Relaxed structures: MgHf2In3

In MgHf2In3, a fraction x of the Hf atoms was replaced by Zr. Every composition used one cell of 12 atoms with 4 of these sites, and the atoms and the lattice relaxed.

MgHf2In3 (P4/mmm), relaxed in r2SCAN (our DFT code):
{"group": "P4/mmm", "cell": {"a": 3.126, "c": 13.325}, "sites": [["Hf", "2g", 0, 0, 0.3371], ["In", "1d", 0.5, 0.5, 0.5], ["In", "2h", 0.5, 0.5, 0.1701], ["Mg", "1a", 0, 0, 0]]}

MgHf2In3 (P4/mmm), relaxed in PBEsol (our DFT code):
{"group": "P4/mmm", "cell": {"a": 3.104, "c": 13.214}, "sites": [["Hf", "2g", 0, 0, 0.3374], ["In", "1d", 0.5, 0.5, 0.5], ["In", "2h", 0.5, 0.5, 0.1701], ["Mg", "1a", 0, 0, 0]]}

MgHf2In3 (P4/mmm), relaxed in OFR2 (VASP):
{"group": "P4/mmm", "cell": {"a": 3.1, "c": 13.202}, "sites": [["Hf", "2g", 0, 0, 0.337], ["In", "1d", 0.5, 0.5, 0.5], ["In", "2h", 0.5, 0.5, 0.1694], ["Mg", "1a", 0, 0, 0]]}

MgHf2In3 (P4/mmm), relaxed in r2SCAN+D3(BJ)-ATM (our DFT code):
{"group": "P4/mmm", "cell": {"a": 3.114, "c": 13.254}, "sites": [["Hf", "2g", 0, 0, 0.3366], ["In", "1d", 0.5, 0.5, 0.5], ["In", "2h", 0.5, 0.5, 0.1692], ["Mg", "1a", 0, 0, 0]]}

MgHf2In3 (P4/mmm), relaxed in HSE06 (our DFT code):
{"group": "P4/mmm", "cell": {"a": 3.134, "c": 13.359}, "sites": [["Hf", "2g", 0, 0, 0.337], ["In", "1d", 0.5, 0.5, 0.5], ["In", "2h", 0.5, 0.5, 0.1701], ["Mg", "1a", 0, 0, 0]]}

Mg2Hf3ZrIn6 (I4mm), relaxed in PBEsol (our DFT code):
{"group": "I4mm", "cell": {"a": 4.399, "c": 26.42}, "sites": [["Hf", "2a", 0, 0, 0.3312], ["Hf", "2a", 0, 0, 0.6687], ["Hf", "2a", 0, 0, 0.8315], ["In", "4b", 0, 0.5, 0.0847], ["In", "4b", 0, 0.5, 0.2503], ["In", "4b", 0, 0.5, 0.4149], ["Mg", "2a", 0, 0, 0.5], ["Mg", "2a", 0, 0, 0.9999], ["Zr", "2a", 0, 0, 0.1687]]}

Mg2Hf3ZrIn6 (I4mm), relaxed in r2SCAN+D3(BJ)-ATM (our DFT code):
{"group": "I4mm", "cell": {"a": 4.414, "c": 26.5}, "sites": [["Hf", "2a", 0, 0, 0.3317], ["Hf", "2a", 0, 0, 0.6683], ["Hf", "2a", 0, 0, 0.832], ["In", "4b", 0, 0.5, 0.084], ["In", "4b", 0, 0.5, 0.2504], ["In", "4b", 0, 0.5, 0.4155], ["Mg", "2a", 0, 0, 0.4999], ["Mg", "2a", 0, 0, 0.9999], ["Zr", "2a", 0, 0, 0.1683]]}

MgHfZrIn3 (I4/mmm), relaxed in PBEsol (our DFT code):
{"group": "I4/mmm", "cell": {"a": 4.406, "c": 26.446}, "sites": [["Hf", "4e", 0, 0, 0.3311], ["In", "4d", 0, 0.5, 0.25], ["In", "8g", 0, 0.5, 0.085], ["Mg", "2a", 0, 0, 0], ["Mg", "2b", 0, 0, 0.5], ["Zr", "4e", 0, 0, 0.1686]]}

MgHfZrIn3 (I4/mmm), relaxed in OFR2 (VASP):
{"group": "I4/mmm", "cell": {"a": 4.401, "c": 26.488}, "sites": [["Hf", "4e", 0, 0, 0.3313], ["In", "4d", 0, 0.5, 0.25], ["In", "8g", 0, 0.5, 0.0845], ["Mg", "2a", 0, 0, 0], ["Mg", "2b", 0, 0, 0.5], ["Zr", "4e", 0, 0, 0.1684]]}

MgHfZrIn3 (I4/mmm), relaxed in r2SCAN+D3(BJ)-ATM (our DFT code):
{"group": "I4/mmm", "cell": {"a": 4.421, "c": 26.553}, "sites": [["Hf", "4e", 0, 0, 0.3315], ["In", "4d", 0, 0.5, 0.25], ["In", "8g", 0, 0.5, 0.0843], ["Mg", "2a", 0, 0, 0], ["Mg", "2b", 0, 0, 0.5], ["Zr", "4e", 0, 0, 0.1682]]}

MgHfZrIn3 (I4/mmm), relaxed in HSE06 (our DFT code):
{"group": "I4/mmm", "cell": {"a": 4.445, "c": 26.686}, "sites": [["Hf", "4e", 0, 0, 0.3315], ["In", "4d", 0, 0.5, 0.25], ["In", "8g", 0, 0.5, 0.0845], ["Mg", "2a", 0, 0, 0], ["Mg", "2b", 0, 0, 0.5], ["Zr", "4e", 0, 0, 0.1683]]}

Mg2HfZr3In6 (I4mm), relaxed in PBEsol (our DFT code):
{"group": "I4mm", "cell": {"a": 4.417, "c": 26.385}, "sites": [["Hf", "2a", 0, 0, 0.8314], ["In", "4b", 0, 0.5, 0.0847], ["In", "4b", 0, 0.5, 0.2502], ["In", "4b", 0, 0.5, 0.4151], ["Mg", "2a", 0, 0, 0.5], ["Mg", "2a", 0, 0, 0.9999], ["Zr", "2a", 0, 0, 0.1688], ["Zr", "2a", 0, 0, 0.3314], ["Zr", "2a", 0, 0, 0.6685]]}

Mg2HfZr3In6 (I4mm), relaxed in r2SCAN+D3(BJ)-ATM (our DFT code):
{"group": "I4mm", "cell": {"a": 4.437, "c": 26.452}, "sites": [["Hf", "2a", 0, 0, 0.832], ["In", "4b", 0, 0.5, 0.0836], ["In", "4b", 0, 0.5, 0.2503], ["In", "4b", 0, 0.5, 0.416], ["Mg", "2a", 0, 0, 0.5], ["Mg", "2a", 0, 0, 0], ["Zr", "2a", 0, 0, 0.1682], ["Zr", "2a", 0, 0, 0.332], ["Zr", "2a", 0, 0, 0.6679]]}

MgZr2In3 (P4/mmm), relaxed in r2SCAN (our DFT code):
{"group": "P4/mmm", "cell": {"a": 3.16, "c": 13.29}, "sites": [["In", "1d", 0.5, 0.5, 0.5], ["In", "2h", 0.5, 0.5, 0.1685], ["Mg", "1a", 0, 0, 0], ["Zr", "2g", 0, 0, 0.3365]]}

MgZr2In3 (P4/mmm), relaxed in PBEsol (our DFT code):
{"group": "P4/mmm", "cell": {"a": 3.132, "c": 13.158}, "sites": [["In", "1d", 0.5, 0.5, 0.5], ["In", "2h", 0.5, 0.5, 0.1691], ["Mg", "1a", 0, 0, 0], ["Zr", "2g", 0, 0, 0.3369]]}

MgZr2In3 (P4/mmm), relaxed in r2SCAN+D3(BJ)-ATM (our DFT code):
{"group": "P4/mmm", "cell": {"a": 3.148, "c": 13.195}, "sites": [["In", "1d", 0.5, 0.5, 0.5], ["In", "2h", 0.5, 0.5, 0.1674], ["Mg", "1a", 0, 0, 0], ["Zr", "2g", 0, 0, 0.3358]]}
